Relaxed structures: CaHfN2

Films of CaHfN2 were cut with (10-10) or (11-20) faces. Each has the bulk's composition, and bare surfaces. Indices refer to the conventional cell of the ordered crystal (R-3m). The in-plane lattice was held at the bulk's, and all atoms relaxed.

CaHfN2 (R-3m), relaxed in r2SCAN+D3(BJ):
{"group": "R-3m", "cell": {"a": 3.267, "c": 16.681}, "sites": [["Ca", "3a", 0, 0, 0], ["Hf", "3b", 0, 0, 0.5], ["N", "6c", 0, 0, 0.2379]]}

The (10-10) surface of CaHfN2 (R-3m), 9.4 Å film, relaxed in r2SCAN:
40
Lattice="3.2788 0 0 0 16.7483 0 0 0 21.4675" pbc="T T F"
Ca 1.639 10.936 6.481
N 1.639 7.077 6.648
Hf 1.639 2.642 6.748
N 1.639 14.904 6.711
Ca 0 5.718 6.835
N 0 1.636 7.379
N 0 9.71 7.436
Hf 0 13.987 7.574
Hf 1.639 8.341 8.133
N 1.639 12.59 8.229
N 1.639 3.848 8.294
Ca 1.639 16.574 8.255
N 0 7.21 9.311
Ca 0 11.154 9.307
N 0 15.147 9.327
Hf 0 2.769 9.401
Ca 1.639 5.698 10.097
N 1.639 1.623 10.306
N 1.639 9.588 10.342
Hf 1.639 13.914 10.442
Hf 0 8.417 11.025
N 0 12.743 11.125
N 0 3.96 11.162
Ca 0 16.633 11.371
Hf 1.639 2.814 12.067
N 1.639 7.184 12.141
Ca 1.639 11.177 12.16
N 1.639 15.121 12.156
N 0 1.735 13.173
Ca 0 5.757 13.212
N 0 9.741 13.238
Hf 0 13.99 13.335
Hf 1.639 8.344 13.893
N 1.639 12.621 14.032
N 1.639 3.946 14.089
Ca 1.639 16.613 14.632
Hf 0 2.941 14.72
N 0 7.427 14.756
N 0 15.254 14.819
Ca 0 11.395 14.987

The (10-10) surface of CaHfN2 (R-3m), 9.4 Å film, relaxed in PBEsol:
40
Lattice="3.2594 0 0 0 16.6369 0 0 0 21.4675" pbc="T T F"
Ca 1.63 10.875 6.52
N 1.63 7.045 6.677
N 1.63 14.826 6.735
Hf 1.63 2.662 6.764
Ca 0 5.693 6.9
N 0 1.645 7.389
N 0 9.66 7.468
Hf 0 13.9 7.59
Hf 1.63 8.296 8.18
N 1.63 3.85 8.321
N 1.63 12.514 8.273
Ca 1.63 16.485 8.262
N 0 7.153 9.321
Ca 0 11.082 9.325
N 0 15.061 9.33
Hf 0 2.755 9.406
Ca 1.63 5.651 10.118
N 1.63 1.602 10.301
N 1.63 9.523 10.34
Hf 1.63 13.826 10.424
Hf 0 8.357 11.043
N 0 12.66 11.128
N 0 3.944 11.167
Ca 0 16.531 11.349
Hf 1.63 2.79 12.062
N 1.63 7.122 12.137
Ca 1.63 11.1 12.142
N 1.63 15.029 12.147
N 0 1.696 13.146
Ca 0 5.697 13.206
N 0 9.669 13.195
Hf 0 13.886 13.287
Hf 1.63 8.283 13.878
N 1.63 12.523 14
N 1.63 3.901 14.078
Ca 1.63 16.489 14.567
Hf 0 2.884 14.703
N 0 7.357 14.733
N 0 15.138 14.791
Ca 0 11.307 14.948

The (10-10) surface of CaHfN2 (R-3m), 9.4 Å film, relaxed in r2SCAN+D3(BJ):
40
Lattice="3.2668 0 0 0 16.6875 0 0 0 21.4675" pbc="T T F"
Ca 1.633 10.906 6.491
N 1.633 7.055 6.65
Hf 1.633 2.637 6.749
N 1.633 14.864 6.715
Ca 0 5.693 6.862
N 0 1.631 7.386
N 0 9.682 7.444
Hf 0 13.943 7.58
Hf 1.633 8.315 8.14
N 1.633 12.552 8.246
N 1.633 3.842 8.296
Ca 1.633 16.524 8.266
N 0 7.179 9.31
Ca 0 11.115 9.314
N 0 15.1 9.333
Hf 0 2.761 9.402
Ca 1.633 5.675 10.103
N 1.633 1.614 10.304
N 1.633 9.554 10.339
Hf 1.633 13.866 10.441
Hf 0 8.385 11.027
N 0 12.696 11.129
N 0 3.949 11.164
Ca 0 16.575 11.365
Hf 1.633 2.801 12.066
N 1.633 7.15 12.134
Ca 1.633 11.135 12.154
N 1.633 15.071 12.158
N 0 1.72 13.171
Ca 0 5.726 13.201
N 0 9.698 13.222
Hf 0 13.935 13.327
Hf 1.633 8.307 13.887
N 1.633 12.568 14.023
N 1.633 3.931 14.082
Ca 1.633 16.557 14.605
Hf 0 2.926 14.719
N 0 7.386 14.752
N 0 15.195 14.818
Ca 0 11.344 14.977

The (11-20) surface of CaHfN2 (R-3m), 11.4 Å film, relaxed in r2SCAN:
28
Lattice="5.895 0.0009 0 -1.8245 5.378 0 0 0 22.7774" pbc="T T F"
Ca -0.912 2.689 6.343
N 1.299 1.297 6.567
N 2.772 4.082 6.567
Hf 2.947 0 6.718
Ca 0 0 8.047
Hf 2.035 2.689 7.967
N 3.809 1.297 8.052
N 0.261 4.082 8.052
Ca -0.912 2.689 9.719
Hf 2.947 0 9.821
N 1.224 1.399 9.772
N 2.846 3.98 9.772
Ca 0 0 11.389
N 3.772 1.257 11.389
Hf 2.035 2.689 11.389
N 0.299 4.121 11.389
Hf 2.947 0 12.956
N 1.224 1.399 13.006
N 2.846 3.98 13.006
Ca -0.912 2.689 13.058
Ca 0 0 14.73
N 3.809 1.297 14.725
N 0.261 4.082 14.725
Hf 2.035 2.689 14.811
Hf 2.947 0 16.059
N 1.299 1.297 16.21
N 2.772 4.082 16.21
Ca -0.912 2.689 16.435

The (11-20) surface of CaHfN2 (R-3m), 11.4 Å film, relaxed in PBEsol:
28
Lattice="5.8562 -0.0004 0 -1.8137 5.3461 0 0 0 22.7774" pbc="T T F"
Ca -0.907 2.673 6.383
N 1.284 1.29 6.597
N 2.758 4.056 6.597
Hf 2.928 0 6.738
Hf 2.021 2.673 8.004
Ca 0 0 8.07
N 3.789 1.286 8.079
N 0.254 4.06 8.079
Ca -0.907 2.673 9.732
Hf 2.928 0 9.826
N 1.208 1.392 9.779
N 2.835 3.954 9.779
Ca 0 0 11.389
N 3.753 1.252 11.389
Hf 2.021 2.673 11.389
N 0.29 4.094 11.389
Hf 2.928 0 12.952
N 1.208 1.392 12.998
Ca -0.907 2.673 13.046
N 2.835 3.954 12.998
Ca 0 0 14.707
N 3.789 1.286 14.699
N 0.254 4.06 14.699
Hf 2.021 2.673 14.774
Hf 2.928 0 16.039
N 1.284 1.29 16.181
N 2.758 4.056 16.181
Ca -0.907 2.673 16.394

The (11-20) surface of CaHfN2 (R-3m), 11.4 Å film, relaxed in r2SCAN+D3(BJ):
28
Lattice="5.8736 0.0009 0 -1.8178 5.3583 0 0 0 22.7774" pbc="T T F"
Ca -0.909 2.679 6.351
N 1.289 1.294 6.574
N 2.767 4.065 6.574
Hf 2.937 0 6.723
Hf 2.028 2.68 7.978
Ca 0 0 8.06
N 3.797 1.291 8.062
N 0.259 4.068 8.062
Ca -0.909 2.679 9.725
Hf 2.937 0 9.823
N 1.216 1.394 9.775
N 2.839 3.965 9.775
Ca 0 0 11.389
N 3.761 1.255 11.389
Hf 2.028 2.68 11.389
N 0.294 4.104 11.389
Hf 2.937 0 12.955
N 1.216 1.394 13.003
N 2.839 3.965 13.003
Ca -0.909 2.679 13.052
Ca 0 0 14.718
N 3.797 1.291 14.716
N 0.259 4.068 14.716
Hf 2.028 2.68 14.8
Hf 2.937 0 16.054
N 1.289 1.294 16.204
N 2.767 4.065 16.204
Ca -0.909 2.679 16.426
